Relaxed structures: Zr2GeSiO8

One point defect at a time was put into Zr2GeSiO8: O vacancy (next to 1 Si); Zr vacancy (site 2 of 2); Ge-on-Zr antisite (site 2 of 2). The perfect cell has 24 atoms. Its lattice was held, and the atoms relaxed.

A neutral O vacancy (next to 1 Si) in Zr2GeSiO8 (I-4), 24-atom cell, relaxed in PBEsol (GPAW):
23
Lattice="-2.4039 2.4039 -5.246 2.4039 -2.4039 -5.246 -4.8078 -4.8078 0" pbc="T T T"
O -3.585 -3.198 -8.688
O -1.201 -1.598 -8.706
Zr -2.341 0.042 -7.882
Si -4.705 -2.265 -7.741
O -0.798 -3.647 -7.053
O -5.6 -3.603 -7.044
O 0.803 -1.218 -7.026
O -3.212 -3.752 -6.103
O -1.632 -1.097 -6.138
Zr -0.009 -0.001 -5.253
Zr -0.053 -4.796 -5.212
Ge -2.419 -2.417 -5.227
O -5.901 -3.232 -4.388
O -1.074 -3.202 -4.355
O -3.769 -1.581 -4.429
O 1.061 -1.6 -4.412
O -1.198 -0.809 -3.47
O -3.584 -3.976 -3.443
Zr -4.824 -2.411 -2.647
Si -2.408 -0.012 -2.626
O -3.982 -3.497 -0.87
O -0.832 -1.387 -0.877
Ge -0.016 -0.027 -0.03

A neutral Zr vacancy (site 2 of 2) in Zr2GeSiO8 (I-4), 24-atom cell, spin-polarized, relaxed in PBEsol (GPAW):
23
Lattice="-2.4039 2.4039 -5.246 2.4039 -2.4039 -5.246 -4.8078 -4.8078 0" pbc="T T T"
Zr -2.482 -2.474 -10.433
O -3.741 -3.219 -8.866
O -1.462 -1.63 -8.622
Zr -2.404 0 -7.837
O -5.63 -3.576 -6.996
O -0.493 -3.483 -6.976
O 0.493 -1.325 -6.976
O -3.985 -1.232 -6.996
O -3.26 -3.616 -6.108
O -1.507 -1.047 -6.097
Zr -4.73 -4.737 -5.187
Ge -2.368 -2.393 -5.231
Ge 2.368 -2.415 -5.231
O -1.042 -3.187 -4.383
O 1.042 -1.621 -4.383
O -3.304 -1.216 -4.28
O -1.503 1.216 -4.28
O -3.47 -3.992 -3.62
O -0.942 -0.774 -3.376
Si -2.404 0 -3.06
Si -2.404 -4.808 -2.631
O -3.952 -3.596 -0.862
O -0.897 -1.357 -0.851

A neutral Ge-on-Zr antisite (site 2 of 2) in Zr2GeSiO8 (I-4), 24-atom cell, relaxed in PBEsol (GPAW):
24
Lattice="-2.4039 2.4039 -5.246 2.4039 -2.4039 -5.246 -4.8078 -4.8078 0" pbc="T T T"
O -1.2 -1.584 -8.722
O -3.544 -3.266 -8.648
Ge -2.404 -4.808 -7.727
O -0.85 -3.659 -7.088
O 0.85 -1.149 -7.088
O -5.626 -3.602 -7.032
O -3.99 -1.206 -7.032
O -3.196 -3.78 -6.119
O -1.549 -1.105 -6.131
Ge -2.412 -7.193 -5.249
Zr -4.831 -4.764 -5.237
Ge -2.396 -2.422 -5.249
Zr -4.784 -0.044 -5.237
O -1.081 -3.265 -4.373
O -5.885 -3.207 -4.405
O -3.731 -1.601 -4.405
O 1.081 -1.542 -4.373
O -1.204 -0.82 -3.476
O -3.668 -3.945 -3.402
Si -2.404 -4.808 -2.627
Zr 0 -2.404 -2.631
Si -2.404 0 -2.648
O -4.015 -3.431 -0.873
O -0.855 -1.299 -0.885
